Relaxed structures: BaSb2O6

One point defect at a time was put into BaSb2O6: O vacancy; Sb vacancy. The perfect cell has 27 atoms. Its lattice was held, and the atoms relaxed.

A neutral O vacancy in BaSb2O6 (P-31m), 27-atom cell, relaxed in PBEsol (VASP):
26
Lattice="5.7503 4.6202 -2.6675 5.7503 0 5.3349 5.7503 -4.6202 -2.6675" pbc="T T T"
O 13.218 0 -3.316
Sb 8.657 -1.443 -2.66
Sb 8.657 1.443 -2.66
O 9.952 0 -1.983
O 4.037 -2.861 -1.662
O 9.708 -2.826 -1.673
O 9.708 2.826 -1.673
O 4.037 2.861 -1.662
O 7.479 -1.718 -1.008
O 7.479 1.718 -1.008
Sb 8.59 -3.071 -0.022
Ba 11.503 0 0.031
Sb 8.59 3.071 -0.022
Ba 5.716 0 0.105
O 9.74 -1.772 1.013
O 9.74 1.772 1.013
O 7.491 -2.861 1.646
O 13.221 -2.742 1.622
O 13.221 2.742 1.622
O 7.491 2.861 1.646
O 7.482 0 2.115
Sb 8.635 -1.556 2.679
Sb 8.635 1.556 2.679
O 3.992 0 3.229
O 9.767 0 3.297
Ba 5.77 0 5.271

A neutral Sb vacancy in BaSb2O6 (P-31m), 27-atom cell, spin-polarized, relaxed in PBEsol (VASP):
{"group": "R32", "cell": {"a": 9.24, "c": 17.251}, "sites": [["Ba", "9e", 0, 0.3559, 0.5], ["O", "18f", 0.0635, 0.851, 0.0778], ["O", "18f", 0.0764, 0.8647, 0.4044], ["O", "18f", 0.0853, 0.8819, 0.724], ["Sb", "6c", 0, 0, 0.3426], ["Sb", "9d", 0, 0.6723, 0]]}
